Relaxed structures: PtIn2

Films of PtIn2 with (110) faces were cut to different thicknesses. Each has the bulk's composition, and bare surfaces. The in-plane lattice was held at the bulk's, and all atoms relaxed.

The (110) surface of PtIn2 (Fm-3m), 4.5 Å film, relaxed in PBEsol (VASP):
6
Lattice="4.5066 0 0 0 6.3733 0 0 0 15.2533" pbc="T T F"
In 0 1.615 6.402
In 0 4.758 6.402
Pt 2.253 3.187 6.657
Pt 0 0 8.596
In 2.253 1.571 8.852
In 2.253 4.802 8.852

The (110) surface of PtIn2 (Fm-3m), 6.8 Å film, relaxed in PBEsol (VASP):
9
Lattice="4.5066 0 0 0 6.3733 0 0 0 17.5066" pbc="T T F"
In 0 1.595 6.437
In 0 4.778 6.437
Pt 2.253 3.187 6.603
Pt 0 0 8.753
In 2.253 1.571 8.753
In 2.253 4.802 8.753
Pt 2.253 3.187 10.904
In 0 1.595 11.07
In 0 4.778 11.07

The (110) surface of PtIn2 (Fm-3m), 9.0 Å film, relaxed in PBEsol (VASP):
12
Lattice="4.5066 0 0 0 6.3733 0 0 0 19.7599" pbc="T T F"
In 0 1.634 6.487
In 0 4.739 6.487
Pt 2.253 3.187 6.623
Pt 0 0 8.722
In 2.253 1.579 8.783
In 2.253 4.795 8.783
In 0 1.608 10.977
Pt 2.253 3.187 11.038
In 0 4.765 10.977
Pt 0 0 13.137
In 2.253 1.552 13.273
In 2.253 4.821 13.273

The (110) surface of PtIn2 (Fm-3m), 11.3 Å film, relaxed in PBEsol (VASP):
15
Lattice="4.5066 0 0 0 6.3733 0 0 0 22.0131" pbc="T T F"
In 0 1.619 6.474
In 0 4.754 6.474
Pt 2.253 3.187 6.59
Pt 0 0 8.742
In 2.253 1.586 8.769
In 2.253 4.787 8.769
In 0 1.583 11.007
Pt 2.253 3.187 11.007
In 0 4.79 11.007
In 2.253 1.586 13.244
In 2.253 4.787 13.244
Pt 0 0 13.271
Pt 2.253 3.187 15.424
In 0 1.619 15.539
In 0 4.754 15.539
